Relaxed structures: Hf2PtNiGe2

In Hf2PtNiGe2, one Ge atom in 8 (4-fold site) was replaced by Al or Ga. All runs used one cell of 24 atoms, in which the atoms and the lattice relaxed.

Al substituting for Ge (4-fold site) in Hf2PtNiGe2 (R3m), 1 in 8, relaxed in PBEsol (VASP):
{"group": "R3m", "cell": {"a": 8.397, "c": 20.781}, "sites": [["Al", "3a", 0, 0, 0.246], ["Ge", "3a", 0, 0, 0.7538], ["Ge", "9b", 0.0006, 0.5003, 0.7536], ["Ge", "9b", 0.0006, 0.5003, 0.245], ["Hf", "3a", 0, 0, 0.0043], ["Hf", "3a", 0, 0, 0.4966], ["Hf", "9b", 0.1668, 0.3337, 0.8297], ["Hf", "9b", 0.167, 0.334, 0.3384], ["Ni", "3a", 0, 0, 0.1251], ["Ni", "9b", 0.0011, 0.5006, 0.1256], ["Pt", "3a", 0, 0, 0.6244], ["Pt", "9b", 0.1673, 0.3345, 0.9577]]}

Ga substituting for Ge (4-fold site) in Hf2PtNiGe2 (R3m), 1 in 8, relaxed in PBEsol (VASP):
{"group": "R3m", "cell": {"a": 8.392, "c": 20.766}, "sites": [["Ga", "3a", 0, 0, 0.2444], ["Ge", "3a", 0, 0, 0.7538], ["Ge", "9b", 0.0003, 0.5001, 0.7536], ["Ge", "9b", 0.0008, 0.5004, 0.2449], ["Hf", "3a", 0, 0, 0.0046], ["Hf", "3a", 0, 0, 0.4967], ["Hf", "9b", 0.0006, 0.5003, 0.0048], ["Hf", "9b", 0.1672, 0.3345, 0.8301], ["Ni", "3a", 0, 0, 0.1245], ["Ni", "9b", 0.0007, 0.5004, 0.1255], ["Pt", "3a", 0, 0, 0.6246], ["Pt", "9b", 0.0011, 0.5006, 0.6248]]}
